Lu3ZrN4 (Pm-3m)

This crystal was modelled from ScS (Fm-3m) by replacing 75% of the Sc by Lu in an ordered pattern, then replacing Sc by Zr, then replacing S by N.

How was it computed?
We optimised the atoms and lattice with plane-wave r2SCAN in our DFT code, keeping the symmetry. For comparison we relaxed it with PBE (VASP), the machine-learned potential PET-OMAD-S and PBEsol (our DFT code).

Computing times, on virtual CPUs of a shared Intel Xeon (Granite Rapids) server
Method | k-points | One run
r2SCAN (our DFT code) | 7×7×7 | 43 s on 1 CPU
r2SCAN (VASP) | 7×7×7 | not given
PBE (VASP) | 7×7×7 | not given
PBEsol (our DFT code) | 7×7×7 | 9 s on 1 CPU
PET-OMAD-S | n/a | under 1 s on 1 CPU
One run is the wall time to compute the 8-atom cell from scratch, at fixed geometry with those k-points, plus any analysis of its bands, orbitals and charges, which differs between methods.

The density of states is a broadened average over interpolated bands, and can be 20% or more from the value at the Fermi level itself. In a related crystal, the density of states at E_F still moved on a denser k-mesh.

Where are the atoms?
The crystal is cubic (Pm-3m). Its primitive cell in fractional coordinates:
a, b, c = 4.683, 4.683, 4.683 Å; α, β, γ = 90°, 90°, 90°
N 0 0 0
N 0.5 0.5 0
N 0.5 0 0.5
N 0 0.5 0.5
Lu 0.5 0.5 0.5
Lu 0 0 0.5
Lu 0 0.5 0
Zr 0.5 0 0

What does the calculation predict?
Method | Formation energy (eV/atom) | Volume per atom (Å³) | Bulk modulus (GPa) | Density of states at E_F (states/eV per atom)
r2SCAN | −2.068 | 12.84 | n/a | 0.13
PBE | −1.789 | 13.07 | n/a | 0.13
PET-OMAD-S | −1.747 | 12.36 | 216 | n/a
PBEsol | −1.962 | 12.56 | n/a | 0.13

It has no band gap in r2SCAN, and the states at the Fermi level are mainly Zr d and Lu d.

What is known of its stability?
At 0 K, PET-OMAD-S finds no imaginary vibration in a supercell of 64 atoms.